Relaxed structures: SrNiPdSi

In SrNiPdSi, every Si atom was replaced by Ge or Sn. Each began in the structure of SrNiPdSi, and the atoms and the lattice relaxed within its symmetry.

SrNiPdGe (P-6m2), relaxed in PBEsol (VASP):
{"group": "P-6m2", "cell": {"a": 4.21, "c": 10.462}, "sites": [["Ge", "2i", "2/3", "1/3", 0.2618], ["Ni", "2g", 0, 0, 0.2883], ["Pd", "2h", "1/3", "2/3", 0.2048], ["Sr", "1a", 0, 0, 0], ["Sr", "1d", "1/3", "2/3", 0.5]]}

SrNiPdSn (P-6m2), relaxed in PBEsol (VASP):
{"group": "P-6m2", "cell": {"a": 4.448, "c": 10.409}, "sites": [["Ni", "2g", 0, 0, 0.2844], ["Pd", "2h", "1/3", "2/3", 0.2037], ["Sn", "2i", "2/3", "1/3", 0.2612], ["Sr", "1a", 0, 0, 0], ["Sr", "1d", "1/3", "2/3", 0.5]]}

SrNiPdGe (P-6m2), held on the lattice of SrNiPdSi, relaxed in r2SCAN (VASP):
{"group": "P-6m2", "cell": {"a": 4.143, "c": 10.668}, "sites": [["Ge", "2i", "2/3", "1/3", 0.2674], ["Ni", "2g", 0, 0, 0.29], ["Pd", "2h", "1/3", "2/3", 0.2007], ["Sr", "1a", 0, 0, 0], ["Sr", "1d", "1/3", "2/3", 0.5]]}

SrNiPdGe (P-6m2), held on the lattice of SrNiPdSi, relaxed in PBEsol (VASP):
{"group": "P-6m2", "cell": {"a": 4.116, "c": 10.563}, "sites": [["Ge", "2i", "2/3", "1/3", 0.2676], ["Ni", "2g", 0, 0, 0.2915], ["Pd", "2h", "1/3", "2/3", 0.1996], ["Sr", "1a", 0, 0, 0], ["Sr", "1d", "1/3", "2/3", 0.5]]}
